Relaxed structures: CdZnS2

In CdZnS2, one Cd atom in 8 (site 1 of 2) was replaced by Ga, Hg or Bi. All runs used one cell of 32 atoms, in which the atoms and the lattice relaxed.

CdZnS2 (Cm), relaxed in r2SCAN+rVV10:
{"group": "Cm", "cell": {"a": 13.11, "b": 3.934, "c": 6.918, "beta": 99.58}, "sites": [["Cd", "2a", 0.2569, 0.5, 0.2672], ["Cd", "2a", 0.4999, 0.5, 0.9985], ["S", "2a", 0.0618, 0.5, 0.2132], ["S", "2a", 0.0714, 0, 0.6808], ["S", "2a", 0.3044, 0.5, 0.9277], ["S", "2a", 0.3283, 0, 0.4739], ["Zn", "2a", 0.0083, 0.5, 0.5162], ["Zn", "2a", 0.2517, 0, 0.7546]]}

Ga substituting for Cd (site 1 of 2) in CdZnS2 (Cm), 1 in 8, relaxed in r2SCAN:
32
Lattice="6.5825 -5.9333 -0.0064 5.4053 1.9733 6.8278 -7.7564 -1.9788 6.8474" pbc="T T T"
S 0.568 -1.97 1.474
Cd 3.071 -1.982 1.826
S 3.754 -3.956 3.246
Zn 6.076 -3.928 3.523
Zn -0.508 -1.976 3.542
S 0.142 0.016 4.635
S 6.743 -1.966 4.659
S 0.078 -3.956 4.754
Zn 2.429 0.004 5.15
Zn 2.414 -3.955 5.17
Zn -4.129 -1.978 5.164
S 2.916 -5.935 6.341
S 9.506 -3.959 6.337
S 2.918 -1.974 6.333
S -3.534 -3.955 6.379
Ga -1.175 -3.964 6.848
Cd 5.412 -1.982 6.835
Cd -1.167 -0.001 6.817
S -0.664 -5.827 8.225
S -0.658 -2.09 8.21
S 5.962 -3.969 8.308
Cd 1.876 -1.994 8.642
Cd 1.868 -5.931 8.651
Cd 8.471 -3.959 8.655
S 2.584 -3.961 10.07
S -3.996 -1.969 10.071
S 2.58 -0.02 10.06
Zn 4.902 -3.974 10.38
Zn -1.677 -2.001 10.351
S -1.013 -0.031 11.479
Zn 1.28 -3.965 12.004
Cd -2.335 -0.008 13.657

Ga substituting for Cd (site 1 of 2) in CdZnS2 (Cm), 1 in 8, relaxed in PBEsol:
32
Lattice="6.535 -5.8955 -0.0078 5.3652 1.961 6.7703 -7.7003 -1.9642 6.7904" pbc="T T T"
S 0.569 -1.959 1.461
Cd 3.052 -1.968 1.807
S 3.72 -3.931 3.211
Zn 6.026 -3.901 3.496
Zn -0.51 -1.96 3.514
S 6.69 -1.953 4.623
S 0.137 0.018 4.598
S 0.07 -3.931 4.721
Zn 2.397 -3.928 5.129
Zn -4.098 -1.965 5.12
Zn 2.41 0.006 5.106
S 2.901 -5.896 6.286
S -3.503 -3.929 6.324
S 9.442 -3.935 6.283
S 2.903 -1.96 6.278
Cd 5.378 -5.891 6.756
Ga -1.163 -3.936 6.796
Cd 5.375 -1.968 6.783
S -0.647 -2.067 8.141
S -0.655 -5.794 8.156
S 5.92 -3.941 8.238
Cd 1.857 -5.889 8.57
Cd 8.407 -3.934 8.577
Cd 1.865 -1.982 8.562
S 2.56 -3.934 9.977
S -3.973 -1.953 9.978
S 2.555 -0.019 9.965
Zn 4.862 -3.95 10.297
Zn -1.67 -1.987 10.266
S -1.01 -0.031 11.387
Zn 1.27 -3.939 11.903
Cd -2.319 -0.009 13.548

Ga substituting for Cd (site 1 of 2) in CdZnS2 (Cm), 1 in 8, relaxed in r2SCAN+rVV10:
32
Lattice="6.5534 -5.9054 -0.006 5.3818 1.9639 6.802 -7.7214 -1.969 6.8205" pbc="T T T"
S 0.564 -1.962 1.469
Cd 3.058 -1.973 1.819
S 3.738 -3.937 3.238
Zn 6.05 -3.909 3.51
Zn -0.506 -1.967 3.53
S 6.716 -1.956 4.639
S 0.144 0.017 4.613
S 0.076 -3.938 4.739
Zn -4.109 -1.969 5.146
Zn 2.42 0.005 5.131
Zn 2.403 -3.936 5.153
S 2.902 -5.907 6.319
S 9.463 -3.941 6.315
S 2.904 -1.964 6.31
S -3.516 -3.936 6.356
Cd 5.394 -5.904 6.78
Ga -1.169 -3.944 6.819
Cd 5.389 -1.973 6.804
S -0.664 -5.799 8.191
S -0.656 -2.079 8.174
S 5.935 -3.949 8.277
Cd 1.858 -5.903 8.618
Cd 8.434 -3.94 8.623
Cd 1.866 -1.985 8.609
S 2.574 -3.942 10.033
S -3.977 -1.96 10.033
S 2.57 -0.02 10.023
Zn 4.881 -3.955 10.342
Zn -1.668 -1.991 10.309
S -1.005 -0.032 11.432
Zn 1.277 -3.945 11.96
Cd -2.322 -0.01 13.601

Hg substituting for Cd (site 1 of 2) in CdZnS2 (Cm), 1 in 8, relaxed in r2SCAN:
32
Lattice="6.5863 -5.9304 0.0049 5.4242 1.9767 6.8577 -7.7483 -1.9767 6.8478" pbc="T T T"
S 0.569 -1.974 1.461
Cd 3.075 -1.976 1.836
S 3.773 -3.955 3.247
Zn 6.092 -3.952 3.547
Zn -0.493 -1.968 3.532
S 0.159 -3.953 4.642
S 6.732 -1.978 4.677
S 0.147 0 4.671
Zn 2.444 -3.953 5.174
Zn -4.149 -1.973 5.165
Zn 2.438 -0.001 5.173
S 2.931 -5.93 6.36
S -3.671 -3.953 6.351
S 9.519 -3.954 6.365
S 2.932 -1.977 6.361
Hg -1.152 -3.954 6.824
Cd -1.164 -0.005 6.846
Cd 5.423 -1.976 6.855
S -0.589 -5.942 8.329
S 5.992 -3.956 8.318
S -0.59 -1.965 8.33
Cd 1.915 -5.93 8.687
Cd 8.496 -3.954 8.69
Cd 1.914 -1.977 8.687
S 2.611 -3.953 10.102
S -3.975 -1.977 10.099
S 2.612 0.001 10.102
Zn 4.931 -3.961 10.389
Zn -1.657 -1.979 10.396
S -1.016 0.001 11.522
Zn 1.275 -3.957 12.024
Cd 4.261 -5.926 13.703

Hg substituting for Cd (site 1 of 2) in CdZnS2 (Cm), 1 in 8, relaxed in PBEsol:
32
Lattice="6.5392 -5.8898 0.0037 5.3841 1.9632 6.7968 -7.6941 -1.9631 6.7894" pbc="T T T"
S 0.567 -1.962 1.447
Cd 3.051 -1.963 1.815
S 3.742 -3.927 3.211
Zn 6.045 -3.926 3.516
Zn -0.493 -1.956 3.504
S 0.152 -3.926 4.608
S 6.679 -1.965 4.637
S 0.143 -0.001 4.633
Zn 2.424 -3.926 5.128
Zn -4.12 -1.96 5.122
Zn 2.42 -0.001 5.128
S 2.915 -5.889 6.305
S -3.64 -3.926 6.297
S 9.455 -3.927 6.308
S 2.915 -1.964 6.305
Hg -1.147 -3.927 6.775
Cd 5.384 -1.963 6.797
Cd -1.156 -0.002 6.79
S 5.951 -3.927 8.243
S -0.583 -5.903 8.254
S -0.584 -1.95 8.254
Cd 1.9 -5.89 8.607
Cd 8.434 -3.927 8.608
Cd 1.899 -1.963 8.607
S 2.587 -3.926 10.006
S -3.952 -1.965 10.004
S 2.588 0.002 10.006
Zn 4.891 -3.932 10.3
Zn -1.649 -1.965 10.307
S -1.014 0.001 11.425
Zn 1.264 -3.929 11.919
Cd 4.229 -5.888 13.587

Hg substituting for Cd (site 1 of 2) in CdZnS2 (Cm), 1 in 8, relaxed in r2SCAN+rVV10:
32
Lattice="6.5567 -5.9004 0.0059 5.4008 1.9668 6.8331 -7.7124 -1.9667 6.8212" pbc="T T T"
S 0.565 -1.964 1.454
Cd 3.062 -1.966 1.831
S 3.758 -3.935 3.239
Zn 6.065 -3.932 3.535
Zn -0.49 -1.958 3.518
S 0.161 -3.933 4.621
S 6.703 -1.968 4.659
S 0.149 0 4.651
Zn -4.129 -1.964 5.147
Zn 2.434 -3.933 5.157
Zn 2.428 0 5.157
S 2.916 -5.9 6.339
S -3.655 -3.933 6.329
S 9.475 -3.934 6.345
S 2.917 -1.967 6.34
Hg -1.144 -3.934 6.791
Cd 5.4 -1.966 6.826
Cd -1.158 -0.006 6.815
S -0.587 -5.911 8.297
S 5.964 -3.936 8.286
S -0.588 -1.956 8.298
Cd 1.907 -5.899 8.657
Cd 8.459 -3.935 8.66
Cd 1.906 -1.968 8.656
S 2.602 -3.933 10.069
S -3.955 -1.967 10.064
S 2.603 0.001 10.068
Zn 4.911 -3.941 10.351
Zn -1.647 -1.97 10.358
S -1.008 0.001 11.477
Zn 1.271 -3.936 11.982
Cd 4.244 -5.895 13.648

Bi substituting for Cd (site 1 of 2) in CdZnS2 (Cm), 1 in 8, spin-polarized, relaxed in r2SCAN:
32
Lattice="6.6373 -5.8952 0.016 5.4716 1.9582 6.978 -7.7832 -1.9499 6.9399" pbc="T T T"
S 0.545 -1.879 1.424
Cd 3.023 -1.962 1.961
S 3.866 -3.948 3.289
Zn -0.463 -1.89 3.513
Zn 6.178 -3.953 3.662
S 0.393 -3.915 4.391
S 6.748 -1.995 4.822
S 0.179 -0.025 4.787
Zn -4.223 -1.891 5.225
Zn 2.585 -3.928 5.25
Zn 2.482 -0.003 5.295
S -3.97 -3.901 6.447
S 2.985 -5.886 6.504
S 9.615 -3.927 6.519
S 2.963 -1.974 6.512
Bi -1.281 -3.951 6.554
Cd -1.131 -7.676 6.96
Cd 5.467 -1.965 7.02
Cd -1.142 -0.166 6.967
S 6.062 -4.009 8.382
S -0.494 -5.83 8.575
S -0.563 -2.026 8.587
Cd 8.557 -3.949 8.846
Cd 2.008 -5.872 8.876
Cd 1.941 -1.961 8.865
S 2.678 -3.897 10.328
S -3.968 -1.958 10.3
S 2.658 0.006 10.312
Zn 5.025 -3.964 10.458
Zn -1.639 -1.966 10.635
S -1.033 0.053 11.709
Zn 1.254 -3.969 12.218

Bi substituting for Cd (site 1 of 2) in CdZnS2 (Cm), 1 in 8, spin-polarized, relaxed in PBEsol:
32
Lattice="6.5931 -5.8542 0.009 5.4276 1.9442 6.9025 -7.7424 -1.9406 6.8832" pbc="T T T"
S 0.542 -1.865 1.411
Cd 2.998 -1.951 1.944
S 3.83 -3.925 3.253
Zn -0.473 -1.882 3.485
Zn 6.125 -3.921 3.619
S 0.389 -3.89 4.35
S 0.172 -0.021 4.736
S 6.7 -1.981 4.77
Zn 2.565 -3.902 5.207
Zn -4.197 -1.885 5.184
Zn 2.461 -0.002 5.241
S 2.96 -5.849 6.444
S -3.957 -3.879 6.402
S 9.548 -3.902 6.45
S 2.945 -1.958 6.449
Bi -1.274 -3.915 6.515
Cd -1.135 -7.637 6.888
Cd -1.145 -0.157 6.889
Cd 5.428 -1.952 6.951
S 6.012 -3.986 8.294
S -0.51 -5.786 8.476
S -0.573 -2.02 8.486
Cd 8.486 -3.927 8.749
Cd 1.979 -5.831 8.785
Cd 1.92 -1.952 8.769
S 2.642 -3.873 10.223
S -3.961 -1.945 10.199
S 2.622 -0.001 10.204
Zn 4.972 -3.938 10.356
Zn -1.65 -1.961 10.534
S -1.04 0.042 11.594
Zn 1.237 -3.945 12.105

Bi substituting for Cd (site 1 of 2) in CdZnS2 (Cm), 1 in 8, spin-polarized, relaxed in r2SCAN+rVV10:
32
Lattice="6.6095 -5.8632 0.0122 5.4455 1.9483 6.9489 -7.7513 -1.9357 6.9139" pbc="T T T"
S 0.536 -1.859 1.413
Cd 3.002 -1.952 1.963
S 3.855 -3.928 3.277
Zn -0.462 -1.879 3.496
Zn 6.154 -3.927 3.642
S 0.408 -3.892 4.356
S 6.718 -1.984 4.802
S 0.181 -0.022 4.763
Zn 2.58 -3.905 5.233
Zn -4.207 -1.881 5.211
Zn 2.471 0.001 5.278
S -3.964 -3.876 6.437
S 2.97 -5.852 6.48
Bi -1.278 -3.938 6.51
S 9.571 -3.904 6.496
S 2.945 -1.961 6.49
Cd -1.125 -7.621 6.919
Cd -1.138 -0.173 6.929
Cd 5.441 -1.95 6.99
S 6.032 -3.992 8.337
S -0.49 -5.782 8.532
S -0.573 -2.026 8.545
Cd 2.004 -5.829 8.841
Cd 8.515 -3.929 8.812
Cd 1.921 -1.948 8.827
S 2.666 -3.866 10.296
S -3.956 -1.941 10.265
S 2.642 0.003 10.278
Zn 5.004 -3.938 10.406
Zn -1.637 -1.955 10.592
S -1.03 0.055 11.656
Zn 1.245 -3.941 12.176
